Relaxed structures: LaSc2O4

One point defect at a time was put into LaSc2O4: Sc vacancy; Sc-on-La antisite; O interstitial. The perfect cell has 56 atoms. Its lattice was held, and the atoms relaxed.

LaSc2O4 (Fd-3m), relaxed in r2SCAN:
{"group": "Fd-3m", "origin": 2, "cell": {"a": 9.287}, "sites": [["La", "8a", 0.125, 0.125, 0.125], ["O", "32e", 0.0175, 0.0175, 0.7325], ["Sc", "16d", 0, 0, 0.5]]}

LaSc2O4 (Fd-3m), relaxed in PBEsol:
{"group": "Fd-3m", "origin": 2, "cell": {"a": 9.226}, "sites": [["La", "8a", 0.125, 0.125, 0.125], ["O", "32e", 0.0173, 0.0173, 0.7327], ["Sc", "16d", 0, 0, 0.5]]}

A neutral Sc vacancy in LaSc2O4 (Fd-3m), 56-atom cell, relaxed in r2SCAN:
55
Lattice="0 -9.2872 0 -9.2872 0 0 0 0 -9.2872" pbc="T T T"
O -1.464 -8.432 -8.443
O -8.429 -1.471 -8.444
O -3.592 -5.589 -8.332
O -5.584 -3.593 -8.333
Sc -1.166 -1.17 -8.169
Sc -5.795 -5.799 -8.106
Sc -3.481 -3.484 -8.137
O -1.377 -3.375 -7.941
O -3.37 -1.38 -7.943
O -5.499 -7.825 -7.833
O -7.819 -5.495 -7.83
La -2.368 -6.979 -6.988
La -6.975 -2.373 -6.988
O -3.312 -3.314 -5.967
O -1.314 -1.316 -5.994
O -5.913 -5.919 -5.931
Sc -5.794 -8.096 -5.807
Sc -8.092 -5.796 -5.805
Sc -1.169 -3.484 -5.807
Sc -3.48 -1.171 -5.808
O -0.98 -5.651 -5.662
O -5.647 -0.984 -5.661
O -3.592 -8.323 -5.599
O -8.322 -3.593 -5.598
O -7.817 -7.819 -5.497
La -9.274 -9.278 -4.602
La -4.62 -4.623 -4.633
O -1.01 -3.652 -3.665
O -3.649 -1.013 -3.666
O -5.583 -8.327 -3.601
O -8.324 -5.587 -3.6
Sc -3.481 -8.128 -3.494
Sc -1.17 -5.795 -3.494
Sc -8.124 -3.484 -3.494
Sc -5.792 -1.173 -3.494
O -1.379 -7.929 -3.387
O -7.925 -1.382 -3.387
O -3.314 -5.956 -3.322
O -5.951 -3.316 -3.322
La -6.975 -6.978 -2.386
La -2.342 -2.345 -2.354
O -8.432 -8.436 -1.491
O -3.371 -7.932 -1.389
O -7.928 -3.375 -1.39
O -1.314 -5.985 -1.326
O -5.982 -1.317 -1.326
Sc -1.168 -8.159 -1.182
Sc -3.48 -5.798 -1.18
Sc -5.793 -3.485 -1.18
Sc -8.156 -1.172 -1.182
O -1.047 -1.05 -1.057
O -5.648 -5.651 -0.994
O -3.65 -3.655 -1.02
La -4.594 -9.277 0
La -9.274 -4.596 0

A neutral Sc-on-La antisite in LaSc2O4 (Fd-3m), 56-atom cell, relaxed in r2SCAN:
{"group": "P-43m", "cell": {"a": 9.287}, "sites": [["La", "3c", 0, 0.5, 0.5], ["La", "4e", 0.2498, 0.2498, 0.2498], ["O", "4e", 0.128, 0.128, 0.872], ["O", "4e", 0.3917, 0.3917, 0.3917], ["O", "12i", 0.1078, 0.1078, 0.3946], ["O", "12i", 0.1373, 0.353, 0.647], ["Sc", "1a", 0, 0, 0], ["Sc", "4e", 0.3743, 0.3743, 0.6257], ["Sc", "12i", 0.1224, 0.1224, 0.6281]]}

A neutral Sc-on-La antisite in LaSc2O4 (Fd-3m), 56-atom cell, relaxed in PBEsol:
{"group": "P-43m", "cell": {"a": 9.226}, "sites": [["La", "3c", 0, 0.5, 0.5], ["La", "4e", 0.2497, 0.2497, 0.2497], ["O", "4e", 0.1282, 0.1282, 0.8718], ["O", "4e", 0.3917, 0.3917, 0.3917], ["O", "12i", 0.108, 0.108, 0.3945], ["O", "12i", 0.138, 0.3537, 0.6463], ["Sc", "1a", 0, 0, 0], ["Sc", "4e", 0.3743, 0.3743, 0.6257], ["Sc", "12i", 0.1225, 0.1225, 0.628]]}

A neutral O interstitial in LaSc2O4 (Fd-3m), 56-atom cell, relaxed in r2SCAN:
57
Lattice="0 -9.2872 0 -9.2872 0 0 0 0 -9.2872" pbc="T T T"
La -4.592 -9.262 -9.261
O -5.907 -3.734 -8.542
O -3.941 -5.73 -8.331
O -0.91 -8.4 -8.179
Sc -5.954 -5.805 -8.222
Sc -1.187 -1.211 -8.173
O -8.219 -1.078 -8.226
Sc -3.598 -3.557 -8.119
O -3.268 -1.343 -8.064
Sc -8.128 -8.216 -8.039
O -5.994 -7.973 -7.962
O -8.076 -6.047 -8.021
O -1.343 -3.338 -8.012
La -2.278 -6.749 -7.127
La -6.801 -2.409 -6.878
O -4.547 -2.987 -6.424
O -5.981 -5.901 -6.1
O -1.415 -1.298 -6.125
O -7.908 -7.984 -5.926
Sc -1.153 -3.492 -5.866
Sc -5.734 -8.034 -5.819
Sc -8.103 -5.795 -5.823
O -3.611 -8.117 -5.701
O -8.302 -3.688 -5.696
Sc -3.519 -1.359 -5.714
O -5.692 -0.793 -5.591
O -0.883 -5.716 -5.53
La -4.471 -4.639 -4.711
La -0.076 -0.114 -4.676
O -2.713 -3.091 -4.625
O -8.047 -5.594 -3.804
O -5.567 -8.114 -3.72
O -3.669 -0.823 -3.64
Sc -3.444 -8.058 -3.517
Sc -8.184 -3.446 -3.464
O -5.933 -3.155 -3.473
Sc -5.776 -1.048 -3.485
Sc -0.958 -5.959 -3.419
O -1.34 -8.085 -3.267
O -3.136 -5.967 -3.239
O -7.804 -0.94 -3.201
O -0.714 -4.163 -2.566
La -2.243 -2.371 -2.472
La -7.085 -7.044 -2.33
O -3.407 -7.997 -1.406
O -7.815 -3.193 -1.39
Sc -5.766 -3.469 -1.286
O -5.839 -1.303 -1.339
Sc -1.061 -8.048 -1.085
Sc -3.55 -5.846 -1.136
O -5.733 -5.643 -1.128
O -3.659 -3.732 -1.072
Sc -8.076 -1.135 -1.122
O -0.895 -1.029 -1.008
O -8.164 -8.377 -0.817
O -1.68 -6.185 -0.422
La -0.002 -4.613 -0.229

A neutral O interstitial in LaSc2O4 (Fd-3m), 56-atom cell, relaxed in PBEsol:
57
Lattice="0 -9.2264 0 -9.2264 0 0 0 0 -9.2264" pbc="T T T"
La -4.571 -9.195 -9.19
O -5.751 -3.722 -8.442
O -3.743 -5.73 -8.299
O -0.983 -8.249 -8.196
Sc -5.84 -5.787 -8.157
O -8.207 -1.016 -8.157
Sc -3.573 -3.511 -8.079
Sc -1.183 -1.169 -8.089
Sc -8.099 -8.097 -8.04
O -7.987 -5.937 -7.992
O -3.256 -1.333 -7.98
O -5.963 -7.92 -7.914
O -1.337 -3.298 -7.914
La -2.297 -6.807 -6.904
La -6.765 -2.384 -6.88
O -4.502 -2.969 -6.354
O -5.915 -5.883 -6.031
O -1.371 -1.232 -6.046
O -7.906 -7.894 -5.925
Sc -5.757 -8.012 -5.78
Sc -8.057 -5.744 -5.769
Sc -1.119 -3.452 -5.792
Sc -3.502 -1.324 -5.666
O -3.629 -8.179 -5.642
O -8.225 -3.633 -5.615
O -0.919 -5.625 -5.468
O -5.734 -0.829 -5.534
La -4.496 -4.575 -4.661
O -2.669 -3.061 -4.601
La -0.007 -0.077 -4.629
O -5.594 -8.116 -3.67
O -8.023 -5.59 -3.735
O -3.691 -0.854 -3.579
Sc -3.451 -8.034 -3.485
Sc -8.067 -3.42 -3.399
O -5.88 -3.182 -3.382
Sc -5.778 -1.057 -3.441
O -1.33 -8.026 -3.298
O -3.175 -5.947 -3.298
Sc -1.01 -5.875 -3.323
O -7.858 -1.18 -3.196
O -0.673 -3.996 -2.661
La -2.285 -2.337 -2.426
La -6.976 -6.957 -2.291
O -3.322 -7.969 -1.371
O -7.764 -3.21 -1.259
O -5.832 -1.29 -1.305
Sc -3.484 -5.828 -1.176
Sc -5.716 -3.459 -1.239
Sc -1.109 -8.114 -1.134
O -1.444 -6.079 -1.054
O -5.625 -5.613 -1.086
O -3.59 -3.703 -1.056
Sc -8.007 -1.135 -1.088
O -0.915 -1.035 -1.01
O -8.185 -8.278 -0.894
La -0.042 -4.548 -0.182
